PbGeSi16C2 (Cm)

This crystal was derived from SnSi8C (R3m; itself made from Si by substitution) by replacing Sn by Ge, then replacing 50% of the Ge by Pb in an ordered pattern.

We optimised the atoms and lattice with plane-wave PBEsol in our DFT code, keeping the symmetry. For comparison we relaxed it with the machine-learned potential SevenNet-0.

Computing times, on virtual CPUs of a shared AMD EPYC server
Method | k-points | One run
PBEsol (our DFT code) | 8×5×8 | 2.3 min on 2 CPUs
r2SCAN (VASP) | 8×5×8 | not given
SCAN+rVV10 (VASP) | 8×5×8 | not given
HSE06 (our DFT code) | 8×5×8 | 2.1 min on 16 CPUs
SevenNet-0 | n/a | under 1 s on 1 CPU
One run is the wall time to compute the 20-atom cell from scratch, at fixed geometry with those k-points, plus any analysis of its bands, orbitals and charges, which differs between methods.

The formation energy's elemental references include diamond-cubic C.

Property | PBEsol | SevenNet-0
Formation energy (eV/atom) | 0.281 | 0.251
Volume per atom (Å³) | 19.07 | 19.55
Bulk modulus (GPa) | n/a | 74

It has no band gap in PBEsol. It has none in HSE06 either.

At 0 K, SevenNet-0 finds it unstable, with imaginary vibration in a supercell of 80 atoms (down to 95i cm⁻¹). In PBEsol it is unstable against its elements.

The crystal is monoclinic (Cm). Its primitive cell in fractional coordinates:
a, b, c = 3.677, 6.735, 15.56 Å; α, β, γ = 94.34°, 96.79°, 90°
C 0.5766 0.5598 0.1532
C 0.0781 0.9444 0.1562
Si 0.5603 0.8359 0.1206
Si 0.0612 0.4333 0.1223
Si 0.1677 0.724 0.3355
Si 0.6618 0.2257 0.3235
Si 0.6382 0.5506 0.2764
Si 0.1369 0.0346 0.2739
Si 0.7634 0.9225 0.5269
Si 0.27 0.4119 0.5401
Si 0.2431 0.7294 0.4862
Si 0.7388 0.2429 0.4776
Si 0.8802 0.6095 0.7605
Si 0.3874 0.1561 0.7748
Si 0.4838 0.8294 0.9675
Si 0.987 0.3432 0.974
Si 0.9561 0.6514 0.9121
Si 0.4628 0.158 0.9256
Pb 0.8477 0.9461 0.6954
Ge 0.3489 0.4413 0.6979